HfTiCoSb (Pm)

HfTiCoSb was built from Zr2CoSb (P21/m) by replacing Zr by Ti, then making a 1 + 1 superlattice of Ti and Hf (010) planes (on the ordered crystal's own axes).

We optimised the atoms and lattice with plane-wave r2SCAN in our DFT code, keeping the symmetry. For comparison we relaxed it with the hybrid HSE06 (our DFT code) and PBEsol (our DFT code).

Computing times, on virtual CPUs of a shared AMD EPYC server
Method | k-points | One run
r2SCAN (our DFT code) | 10×7×5 | 2.9 min on 1 CPU
r2SCAN (GPAW) | 10×7×5 | not given
PBEsol (our DFT code) | 10×7×5 | 1.7 min on 1 CPU
r2SCAN+rVV10 (our DFT code) | 10×7×5 | 2.2 min on 1 CPU
HSE06 (our DFT code) | 10×7×5 | 2.1 min on 8 CPUs
PBEsol+DMFT (w2dynamics) | 10×6×6 | not given
One run is the wall time to compute the 8-atom cell from scratch, at fixed geometry with those k-points, plus any analysis of its bands, orbitals and charges, which differs between methods. DMFT's k-points and times are for primitive cells, which can have fewer atoms, and one run covers its bands and all the iterations of its loop.

The properties listed below are for a state with no moment on Co. HSE06 tends to make a metal's bands too wide and its moments too large, so a GGA is often nearer to measurement. The density of states is a broadened average over interpolated bands, and can be 20% or more from the value at the Fermi level itself.

Property | Method and value
Formation energy (eV/atom) | r2SCAN gives −0.416, HSE06 gives −0.350, PBEsol gives −0.457
Volume per atom (Å³) | r2SCAN gives 18.22, HSE06 gives 18.14, PBEsol gives 17.75
Density of states within 0.4 eV of E_F (states/eV per atom) | r2SCAN gives 0.67, HSE06 gives 0.42, PBEsol gives 0.80

It has no band gap in r2SCAN, and the states at the Fermi level are mainly Ti d and Co d. It has none in HSE06 either. Dynamical mean-field theory (PBEsol+DMFT in w2dynamics; U = 7.3 eV and J = 0.88 eV on Co d; U = 3.7 eV and J = 0.57 eV on Ti d; a static U of 2 eV on Sb p) describes the paramagnet at 600 K. Such results depend on U and J, and some true Mott insulators stay metals. The paramagnet is a Fermi liquid. It has a mass enhancement of 1.2 and no large unscreened d moment.

At 0 K, the machine-learned potential PET-OMat-S finds no imaginary vibration in a supercell of 32 atoms.

The crystal is monoclinic (Pm). Its primitive cell in JSON:
{"lattice_angstrom": [[0.0, 0.0, -3.6987], [1.6649, -5.263, 0.0], [-7.4621, -0.0792, 0.0]], "species": ["Co", "Co", "Hf", "Hf", "Ti", "Ti", "Sb", "Sb"], "fractional": [[0.25, 0.8917, 0.2118], [0.75, 0.1081, 0.7939], [0.25, 0.8383, 0.5976], [0.25, 0.2318, 0.0537], [0.75, 0.1546, 0.397], [0.75, 0.7734, 0.9503], [0.25, 0.3901, 0.7095], [0.75, 0.6119, 0.2862]]}